Tetragonal PtCuAl4 from first principles

PtCuAl4 was built from RuCuAl4 (P4/mmm; itself made from Al2Cu by substitution) by replacing Ru by Pt.

How was it computed?
Structure relaxed by PBEsol in the program VASP. Relaxed separately: the machine-learned potential SevenNet-l3i5.

Computing times, on virtual CPUs of a shared server
Method | k-points | One run
PBEsol (VASP) | 8×8×7 | not given
r2SCAN (GPAW) | 8×8×7 | 3.1 min on 2 CPUs
SevenNet-l3i5 | n/a | under 1 s on 1 CPU
One run is the wall time to compute the 6-atom cell from scratch, at fixed geometry with those k-points, plus any analysis of its bands, orbitals and charges, which differs between methods.

A machine-learned potential finds that this structure, once disturbed, distorts and gains at least 89 meV per atom. The density of states is a broadened average over interpolated bands, and can be 20% or more from the value at the Fermi level itself. A review of the runs doubts the density of states, as the k-mesh, or the interpolation on it, may be too coarse.

Where are the atoms?
The crystal is tetragonal (P4/mmm). Its primitive cell in extended XYZ format, in Å:
6
Lattice="4.195 0 0 0 0 -4.195 0 5.685 0" pbc="T T T"
Al 2.097 1.45 0
Al 0 1.45 -2.097
Al 2.097 4.235 0
Al 0 4.235 -2.097
Cu 0 2.843 0
Pt 0 0 0

What is known of its stability?
At 0 K, SevenNet-l3i5 finds it unstable, with imaginary vibration at the zone centre (down to 67i cm⁻¹).

What does the calculation predict?
Property | PBEsol | SevenNet-l3i5
Formation energy (eV/atom) | −0.342 | −0.411
Volume per atom (Å³) | 16.67 | 17.37
Density of states at E_F (states/eV per atom) | 0.36 | n/a

It has no band gap in PBEsol.